Computed properties of Ca2Zn4AlSi3 (C222)

This crystal was modelled from CaZn2Al2 (I4/mmm) by replacing 75% of the Al by Sn in an ordered pattern, then replacing Sn by Si.

We optimised the atoms and lattice with plane-wave PBEsol, keeping the symmetry. For comparison we relaxed it with the hybrid HSE06 and the machine-learned potential PET-OMat-S.

Computing times, on virtual CPUs of a shared Intel Xeon server
Method | k-points | One run
PBEsol | 6×5×6 | 2.4 min on 1 CPU
r2SCAN | 6×5×6 | 2.4 min on 1 CPU
HSEsol | 6×5×6 | 4.9 min on 6 CPUs
HSE06 | 6×5×6 | 4.4 min on 6 CPUs
PET-OMat-S | n/a | under 1 s on 1 CPU
One run is the wall time to compute the 10-atom cell from scratch, at fixed geometry with those k-points, plus any analysis of its bands, orbitals and charges, which differs between methods.

A machine-learned potential finds that this structure, once disturbed, distorts and gains at least 7 meV per atom. PBEsol: This metal's shear constants change too much with the k-mesh or smearing to give. HSE06 tends to make a metal's bands too wide and its moments too large, so a GGA is often nearer to measurement. The density of states is a broadened average over interpolated bands, and can be 20% or more from the value at the Fermi level itself.

The crystal is orthorhombic, C222 (No. 21), with a = 5.720 Å, b = 10.952 Å, c = 5.647 Å. Its sites are Si 2d (0, 0, 1/2), 2b (0, 1/2, 0), 2c (0, 1/2, 1/2); Al 2a (0, 0, 0); Ca 4k (1/4, 3/4, 0.248); Zn 8l (0.251, 0.1401, 0.255).

At 0 K, PBEsol finds no imaginary vibration at the zone centre, though r2SCAN in a DFT program finds it unstable against strain.

Property | PBEsol | HSE06 | PET-OMat-S
Formation energy (eV/atom) | −0.259 | −0.186 | −0.222
Volume per atom (Å³) | 17.69 | 18.45 | 18.54
Bulk modulus (GPa) | 73 | n/a | n/a
Density of states at E_F (states/eV per atom) | 0.22 | 0.18 | n/a
Highest phonon at Γ (cm⁻¹) | 308 | n/a | 274

It has no band gap in PBEsol. It has none in HSEsol or HSE06 either. With 8×7×8 k-points in place of 6×5×6, PBEsol gives a density of states at E_F of 0.27 states/eV per atom.